Relaxed structures: ZrNiGe

In ZrNiGe, every Zr atom was replaced by Nb, Hf or Ta. Each began in the structure of ZrNiGe, and the atoms and the lattice relaxed within its symmetry.

ZrNiGe (P63mc), relaxed in LDA (VASP):
{"group": "P6_3mc", "cell": {"a": 4.046, "c": 6.454}, "sites": [["Ge", "2b", "1/3", "2/3", 0.7658], ["Ni", "2b", "1/3", "2/3", 0.1716], ["Zr", "2a", 0, 0, 0.0001]]}

ZrNiGe (P63mc), relaxed in MS-B86bl (VASP):
{"group": "P6_3mc", "cell": {"a": 4.084, "c": 6.55}, "sites": [["Ge", "2b", "1/3", "2/3", 0.7648], ["Ni", "2b", "1/3", "2/3", 0.1737], ["Zr", "2a", 0, 0, 0.4991]]}

ZrNiGe (P63mc), relaxed in HSE06 (our DFT code):
{"group": "P6_3mc", "cell": {"a": 4.085, "c": 6.539}, "sites": [["Ge", "2b", "1/3", "2/3", 0.7677], ["Ni", "2b", "1/3", "2/3", 0.1699], ["Zr", "2a", 0, 0, 0]]}

NbNiGe (P63mc), relaxed in PBEsol (our DFT code):
{"group": "P6_3mc", "cell": {"a": 4.073, "c": 5.907}, "sites": [["Ge", "2b", "1/3", "2/3", 0.7582], ["Nb", "2a", 0, 0, 0.4984], ["Ni", "2b", "1/3", "2/3", 0.181]]}

NbNiGe (P63mc), relaxed in LDA (VASP):
{"group": "P6_3mc", "cell": {"a": 4.054, "c": 5.9}, "sites": [["Ge", "2b", "1/3", "2/3", 0.7585], ["Nb", "2a", 0, 0, 0.4983], ["Ni", "2b", "1/3", "2/3", 0.1808]]}

NbNiGe (P63mc), relaxed in MS-B86bl (VASP):
{"group": "P6_3mc", "cell": {"a": 4.083, "c": 5.937}, "sites": [["Ge", "2b", "1/3", "2/3", 0.7592], ["Nb", "2a", 0, 0, 0.499], ["Ni", "2b", "1/3", "2/3", 0.1794]]}

NbNiGe (P63mc), relaxed in r2SCAN+rVV10 (our DFT code):
{"group": "P6_3mc", "cell": {"a": 4.081, "c": 5.955}, "sites": [["Ge", "2b", "1/3", "2/3", 0.7602], ["Nb", "2a", 0, 0, 0.0018], ["Ni", "2b", "1/3", "2/3", 0.1755]]}

NbNiGe (P63mc), relaxed in HSE06 (our DFT code):
{"group": "P6_3mc", "cell": {"a": 4.094, "c": 5.907}, "sites": [["Ge", "2b", "1/3", "2/3", 0.7597], ["Nb", "2a", 0, 0, 0.002], ["Ni", "2b", "1/3", "2/3", 0.1759]]}

HfNiGe (P63mc), relaxed in LDA (VASP):
{"group": "P6_3mc", "cell": {"a": 4.026, "c": 6.366}, "sites": [["Ge", "2b", "1/3", "2/3", 0.7672], ["Hf", "2a", 0, 0, 0.0009], ["Ni", "2b", "1/3", "2/3", 0.1695]]}

HfNiGe (P63mc), relaxed in MS-B86bl (VASP):
{"group": "P6_3mc", "cell": {"a": 4.063, "c": 6.429}, "sites": [["Ge", "2b", "1/3", "2/3", 0.7668], ["Hf", "2a", 0, 0, 0.4999], ["Ni", "2b", "1/3", "2/3", 0.171]]}

HfNiGe (P63mc), relaxed in r2SCAN+rVV10 (our DFT code):
{"group": "P6_3mc", "cell": {"a": 4.058, "c": 6.452}, "sites": [["Ge", "2b", "1/3", "2/3", 0.7684], ["Hf", "2a", 0, 0, 0.0009], ["Ni", "2b", "1/3", "2/3", 0.1683]]}

HfNiGe (P63mc), relaxed in HSE06 (our DFT code):
{"group": "P6_3mc", "cell": {"a": 4.072, "c": 6.483}, "sites": [["Ge", "2b", "1/3", "2/3", 0.7688], ["Hf", "2a", 0, 0, 0.0001], ["Ni", "2b", "1/3", "2/3", 0.1687]]}

TaNiGe (P63mc), relaxed in PBEsol (our DFT code):
{"group": "P6_3mc", "cell": {"a": 4.076, "c": 5.883}, "sites": [["Ge", "2b", "1/3", "2/3", 0.7584], ["Ni", "2b", "1/3", "2/3", 0.1784], ["Ta", "2a", 0, 0, 0.0008]]}

TaNiGe (P63mc), relaxed in LDA (VASP):
{"group": "P6_3mc", "cell": {"a": 4.053, "c": 5.864}, "sites": [["Ge", "2b", "1/3", "2/3", 0.7587], ["Ni", "2b", "1/3", "2/3", 0.1774], ["Ta", "2a", 0, 0, 0.0014]]}

TaNiGe (P63mc), relaxed in MS-B86bl (VASP):
{"group": "P6_3mc", "cell": {"a": 4.084, "c": 5.899}, "sites": [["Ge", "2b", "1/3", "2/3", 0.7589], ["Ni", "2b", "1/3", "2/3", 0.1771], ["Ta", "2a", 0, 0, 0.0016]]}

TaNiGe (P63mc), relaxed in r2SCAN+rVV10 (our DFT code):
{"group": "P6_3mc", "cell": {"a": 4.079, "c": 5.914}, "sites": [["Ge", "2b", "1/3", "2/3", 0.76], ["Ni", "2b", "1/3", "2/3", 0.174], ["Ta", "2a", 0, 0, 0.0035]]}

TaNiGe (P63mc), relaxed in HSE06 (our DFT code):
{"group": "P6_3mc", "cell": {"a": 4.095, "c": 5.902}, "sites": [["Ge", "2b", "1/3", "2/3", 0.76], ["Ni", "2b", "1/3", "2/3", 0.1736], ["Ta", "2a", 0, 0, 0.004]]}

NbNiGe (P63mc), held on the lattice of ZrNiGe, relaxed in r2SCAN (our DFT code):
{"group": "P6_3mc", "cell": {"a": 4.09, "c": 6.573}, "sites": [["Ge", "2b", "1/3", "2/3", 0.7665], ["Nb", "2a", 0, 0, 0.017], ["Ni", "2b", "1/3", "2/3", 0.1541]]}

NbNiGe (P63mc), held on the lattice of ZrNiGe, relaxed in PBEsol (our DFT code):
{"group": "P6_3mc", "cell": {"a": 4.072, "c": 6.484}, "sites": [["Ge", "2b", "1/3", "2/3", 0.7641], ["Nb", "2a", 0, 0, 0.0072], ["Ni", "2b", "1/3", "2/3", 0.1662]]}

NbNiGe (P63mc), held on the lattice of ZrNiGe, relaxed in LDA (VASP):
{"group": "P6_3mc", "cell": {"a": 4.046, "c": 6.454}, "sites": [["Ge", "2b", "1/3", "2/3", 0.764], ["Nb", "2a", 0, 0, 0.0058], ["Ni", "2b", "1/3", "2/3", 0.1677]]}

NbNiGe (P63mc), held on the lattice of ZrNiGe, relaxed in MS-B86bl (VASP):
{"group": "P6_3mc", "cell": {"a": 4.084, "c": 6.547}, "sites": [["Ge", "2b", "1/3", "2/3", 0.7639], ["Nb", "2a", 0, 0, 0.0099], ["Ni", "2b", "1/3", "2/3", 0.1637]]}

NbNiGe (P63mc), held on the lattice of ZrNiGe, relaxed in r2SCAN+rVV10 (our DFT code):
{"group": "P6_3mc", "cell": {"a": 4.079, "c": 6.547}, "sites": [["Ge", "2b", "1/3", "2/3", 0.7662], ["Nb", "2a", 0, 0, 0.0148], ["Ni", "2b", "1/3", "2/3", 0.1566]]}

NbNiGe (P63mc), held on the lattice of ZrNiGe, relaxed in HSE06 (our DFT code):
{"group": "P6_3mc", "cell": {"a": 4.084, "c": 6.54}, "sites": [["Ge", "2b", "1/3", "2/3", 0.7656], ["Nb", "2a", 0, 0, 0.0143], ["Ni", "2b", "1/3", "2/3", 0.1577]]}
